Computed properties of Rb4HgSb2 (R-3m)

This crystal was built from Na4HgSb2 (R-3m) by replacing Na by Rb.

r2SCAN: meta-GGA DFT (VASP), gave the structure
HSE06: hybrid DFT (VASP), at the r2SCAN geometry

Computing times, on virtual CPUs of a shared Intel Xeon server
Method | k-points | One run
r2SCAN (VASP) | 5×5×5 | 3.8 min on 2 CPUs
r2SCAN+rVV10 (VASP) | 5×5×5 | 10 min on 1 CPU
HSE06 (VASP) | 3×3×3 | 3.5 min on 8 CPUs
DD-r2SCANH (VASP) | 3×3×3 | 4.8 min on 8 CPUs
One run is the wall time to compute the 7-atom cell from scratch, at fixed geometry with those k-points, plus any analysis of its bands, orbitals and charges, which differs between methods. One run of DD-r2SCANH (VASP) leaves out the run for its permittivity.

Spin-orbit coupling is left out of the properties listed below, though the crystal holds Hg and Sb. For the thermal conductivity, force constants were fitted to randomly displaced supercells, with k-meshes of their own, for the phonons' Boltzmann equation with three-phonon, four-phonon and isotope scattering. The crystal is perfect, ordered and at its 0 K volume, and conduction and scattering by electrons are left out. With r2SCAN or PBEsol, half of about 90 measured crystals came within a fifth and nine in ten within a factor of 2, not counting the softest and most anharmonic, for which no value is given. Heat that tunnels between modes is added, by Wigner's formula. Where no program gave Born charges under r2SCAN, PBEsol's were used, which in eleven tests changed a value by up to 4%. A learned potential lacks long-range dipole forces, and is typically 10 to 25% from DFT.

The crystal is trigonal (R-3m). Its primitive cell in extended XYZ format, in Å:
7
Lattice="6.2742 0 0 -3.1371 -5.4337 0 0 3.6224 -10.1992" pbc="T T T"
Rb 3.137 -1.811 -3.851
Rb 0 0 -6.348
Rb 3.137 1.811 -8.723
Rb 0 -3.622 -1.476
Sb 3.137 -1.811 -7.529
Sb 0 0 -2.67
Hg 0 0 0

Property | r2SCAN | HSE06
Band gap (eV) | 1.10 | 1.33
Formation energy (eV/atom) | −0.570 | n/a
Volume per atom (Å³) | 49.67 | n/a
Mean lattice thermal conductivity at 300 K (W/(m K)) | 0.630 | n/a

In r2SCAN the gap is indirect; the valence edge is mainly Sb p; the conduction edge is mainly Sb s and Rb s. AK13 in the program VASP disagrees on the band gap, giving 2.74 eV. The machine-learned potential PET-OMAD-S+D3(BJ) disagrees on the volume per atom, giving 44.27 Å³.

At 0 K, r2SCAN finds no imaginary vibration at the zone centre.